Hexagonal TiIrP from first principles

This crystal was derived from ZrIrP (P-62m) by replacing Zr by Ti.

Method
The geometry is from PBEsol (420 eV cutoff) under symmetry constraints. Values from the hybrid HSE06 and the machine-learned potential PET-MAD-S 1.6 follow a separate relaxation.

Computing times, on virtual CPUs of a shared AMD EPYC server
Method | k-points | One run
PBEsol | 6×6×8 | 34 s on 1 CPU
r2SCAN | 6×6×8 | 58 s on 1 CPU
HSE06 | 6×6×8 | 92 s on 6 CPUs
PET-MAD-S 1.6 | n/a | under 1 s on 1 CPU
PBEsol+DMFT (w2dynamics) | 12×8×8 | not given
One run is the wall time to compute the 9-atom cell from scratch, at fixed geometry with those k-points, plus any analysis of its bands, orbitals and charges, which differs between methods. DMFT's k-points and times are for primitive cells, which can have fewer atoms, and one run covers its bands and all the iterations of its loop.

The formation energy's elemental references include orthorhombic P.

Structure
The crystal is hexagonal (P-62m). Its primitive cell in extended XYZ format, in Å:
9
Lattice="6.1938 0 0 -3.0969 5.3639 0 0 0 3.7147" pbc="T T T"
P 0 0 0
P 0 3.576 1.857
P 3.097 1.788 1.857
Ti 2.537 0 0
Ti 1.828 3.167 0
Ti -1.269 2.197 0
Ir 4.588 0 1.857
Ir 0.803 1.391 1.857
Ir -2.294 3.973 1.857

Properties
Property | Method and value
Formation energy (eV/atom) | PBEsol gives −1.071, HSE06 gives −1.157, PET-MAD-S 1.6 gives −1.098
Volume per atom (Å³) | PBEsol gives 13.71, HSE06 gives 13.73, PET-MAD-S 1.6 gives 13.96
Bulk modulus (GPa) | PBEsol gives 244, PET-MAD-S 1.6 gives 199
Shear modulus (GPa) | PBEsol gives 100, PET-MAD-S 1.6 gives 92
Debye temperature from elasticity (K) | PBEsol gives 422, PET-MAD-S 1.6 gives 403
Highest TO phonon at Γ (cm⁻¹) | PBEsol gives 422, PET-MAD-S 1.6 gives 420

It has no band gap in PBEsol. It has none in HSE06 either. Dynamical mean-field theory (PBEsol+DMFT in w2dynamics; U = 3.7 eV and J = 0.57 eV on Ti d; a static U of 2 eV on P p) describes the paramagnet at 600 K. Such results depend on U and J, and some true Mott insulators stay metals. The paramagnet is a Fermi liquid. It has a mass enhancement of 1.1 and no large unscreened d moment.

Stability
At 0 K, PBEsol finds no imaginary vibration at the zone centre.